Relaxed structures: ScAsS

Films of ScAsS with (100) faces were cut to different thicknesses. Each has the bulk's composition, and bare surfaces. Indices refer to the conventional cell of the ordered crystal (P4/nmm). The in-plane lattice was held at the bulk's, and all atoms relaxed.

ScAsS (P4/nmm), relaxed in r2SCAN+D3(BJ)-ATM:
{"group": "P4/nmm", "origin": 2, "cell": {"a": 3.651, "c": 8.037}, "sites": [["As", "2a", 0.25, 0.75, 0], ["S", "2c", 0.25, 0.25, 0.376], ["Sc", "2c", 0.25, 0.25, 0.7087]]}

The (100) surface of ScAsS (P4/nmm), 5.5 Å film, relaxed in r2SCAN:
9
Lattice="3.6664 0 0 0 8.0805 0 0 0 16.6341" pbc="T T F"
As 0 0.17 6.391
S 1.833 4.905 6.48
Sc 1.833 2.457 6.687
As 1.833 0.065 8.317
S 0 2.96 8.317
Sc 0 5.461 8.317
Sc 1.833 2.457 9.947
As 0 0.17 10.243
S 1.833 4.905 10.154

The (100) surface of ScAsS (P4/nmm), 5.5 Å film, relaxed in PBEsol:
9
Lattice="3.6365 0 0 0 7.9655 0 0 0 16.6341" pbc="T T F"
As 0 0.116 6.396
S 1.818 4.859 6.516
Sc 1.818 2.404 6.7
As 1.818 0.087 8.317
S 0 2.915 8.317
Sc 0 5.454 8.317
Sc 1.818 2.404 9.934
S 1.818 4.859 10.118
As 0 0.116 10.238

The (100) surface of ScAsS (P4/nmm), 5.5 Å film, relaxed in r2SCAN+D3(BJ)-ATM:
9
Lattice="3.6513 0 0 0 8.0372 0 0 0 16.6341" pbc="T T F"
As 0 0.155 6.394
S 1.826 4.886 6.478
Sc 1.826 2.441 6.687
As 1.826 0.057 8.317
S 0 2.949 8.317
Sc 0 5.453 8.317
Sc 1.826 2.441 9.947
As 0 0.155 10.24
S 1.826 4.886 10.156

The (100) surface of ScAsS (P4/nmm), 7.3 Å film, relaxed in r2SCAN:
12
Lattice="3.6664 0 0 0 8.0805 0 0 0 18.4512" pbc="T T F"
As 0 0.04 6.192
S 1.833 4.581 6.151
Sc 1.833 2.284 7.039
Sc 0 5.411 7.689
As 1.833 7.83 7.877
S 0 2.9 8.639
S 1.833 5.181 9.813
As 0 0.251 10.574
Sc 1.833 2.669 10.762
Sc 0 5.796 11.412
S 0 3.5 12.3
As 1.833 8.041 12.259

The (100) surface of ScAsS (P4/nmm), 7.3 Å film, relaxed in PBEsol:
12
Lattice="3.6365 0 0 0 7.9655 0 0 0 18.4512" pbc="T T F"
S 1.818 4.631 6.222
As 0 0.087 6.344
Sc 1.818 2.34 7.045
Sc 0 5.426 7.801
As 1.818 7.795 8.049
S 0 2.9 8.64
S 1.818 5.065 9.811
As 0 0.171 10.403
Sc 1.818 2.54 10.65
Sc 0 5.625 11.406
As 1.818 7.878 12.107
S 0 3.334 12.23

The (100) surface of ScAsS (P4/nmm), 7.3 Å film, relaxed in r2SCAN+D3(BJ)-ATM:
12
Lattice="3.6513 0 0 0 8.0372 0 0 0 18.4512" pbc="T T F"
As 0 0.044 6.225
S 1.826 4.58 6.161
Sc 1.826 2.287 7.038
Sc 0 5.403 7.712
As 1.826 7.803 7.914
S 0 2.891 8.639
S 1.826 5.147 9.812
As 0 0.234 10.537
Sc 1.826 2.634 10.739
Sc 0 5.75 11.413
As 1.826 7.993 12.226
S 0 3.457 12.291

The (100) surface of ScAsS (P4/nmm), 9.1 Å film, relaxed in r2SCAN:
15
Lattice="3.6664 0 0 0 8.0805 0 0 0 20.2683" pbc="T T F"
As 0 0.238 6.268
S 1.833 4.929 6.444
Sc 1.833 2.509 6.832
As 1.833 0.008 8.065
Sc 0 5.577 8.167
S 0 3.011 8.459
Sc 1.833 2.218 10.134
S 1.833 5.037 10.134
As 0 7.993 10.134
S 0 3.011 11.809
Sc 0 5.577 12.101
As 1.833 0.008 12.204
Sc 1.833 2.509 13.437
S 1.833 4.929 13.824
As 0 0.238 14.001

The (100) surface of ScAsS (P4/nmm), 9.1 Å film, relaxed in PBEsol:
15
Lattice="3.6365 0 0 0 7.9655 0 0 0 20.2683" pbc="T T F"
As 0 0.198 6.289
S 1.818 4.878 6.475
Sc 1.818 2.478 6.862
As 1.818 7.961 8.109
Sc 0 5.532 8.187
S 0 2.971 8.479
Sc 1.818 2.187 10.134
S 1.818 4.962 10.134
As 0 7.856 10.134
S 0 2.971 11.789
Sc 0 5.532 12.082
As 1.818 7.961 12.16
Sc 1.818 2.478 13.406
S 1.818 4.878 13.793
As 0 0.198 13.979

The (100) surface of ScAsS (P4/nmm), 9.1 Å film, relaxed in r2SCAN+D3(BJ)-ATM:
15
Lattice="3.6513 0 0 0 8.0372 0 0 0 20.2683" pbc="T T F"
As 0 0.224 6.278
S 1.826 4.908 6.445
Sc 1.826 2.495 6.837
As 1.826 0.001 8.079
Sc 0 5.559 8.173
S 0 2.997 8.464
Sc 1.826 2.208 10.134
S 1.826 5.01 10.134
As 0 7.948 10.134
S 0 2.997 11.804
Sc 0 5.559 12.096
As 1.826 0.001 12.189
Sc 1.826 2.495 13.431
S 1.826 4.908 13.823
As 0 0.224 13.99

The (100) surface of ScAsS (P4/nmm), 10.9 Å film, relaxed in r2SCAN:
18
Lattice="3.6664 0 0 0 8.0805 0 0 0 22.0853" pbc="T T F"
As 0 0.131 6.196
S 1.833 4.776 6.306
Sc 1.833 2.4 6.889
As 1.833 7.955 7.887
Sc 0 5.487 7.964
S 0 2.931 8.517
S 1.833 5.034 9.994
As 0 0.006 10.196
Sc 1.833 2.356 10.367
Sc 0 5.725 11.719
As 1.833 8.075 11.889
S 0 3.046 12.092
S 1.833 5.15 13.569
Sc 1.833 2.593 14.121
As 0 0.125 14.199
Sc 0 5.681 15.196
S 0 3.304 15.779
As 1.833 7.949 15.889

The (100) surface of ScAsS (P4/nmm), 10.9 Å film, relaxed in PBEsol:
18
Lattice="3.6365 0 0 0 7.9655 0 0 0 22.0853" pbc="T T F"
As 0 0.184 6.315
S 1.818 4.836 6.399
Sc 1.818 2.473 6.934
As 1.818 7.934 8.025
Sc 0 5.522 8.081
S 0 2.965 8.552
S 1.818 4.981 10.031
As 0 0.015 10.181
Sc 1.818 2.314 10.33
Sc 0 5.652 11.755
As 1.818 7.951 11.905
S 0 2.985 12.054
S 1.818 5.001 13.533
Sc 1.818 2.444 14.004
As 0 0.032 14.06
Sc 0 5.493 15.152
S 0 3.13 15.686
As 1.818 7.781 15.77

The (100) surface of ScAsS (P4/nmm), 10.9 Å film, relaxed in r2SCAN+D3(BJ)-ATM:
18
Lattice="3.6513 0 0 0 8.0372 0 0 0 22.0853" pbc="T T F"
As 0 0.14 6.23
S 1.826 4.784 6.327
Sc 1.826 2.413 6.899
As 1.826 7.936 7.925
Sc 0 5.492 7.997
S 0 2.935 8.526
S 1.826 5.014 10.005
As 0 0.007 10.195
Sc 1.826 2.339 10.357
Sc 0 5.698 11.729
As 1.826 8.03 11.89
S 0 3.023 12.08
S 1.826 5.102 13.559
Sc 1.826 2.545 14.089
As 0 0.101 14.161
Sc 0 5.624 15.186
S 0 3.253 15.758
As 1.826 7.897 15.855
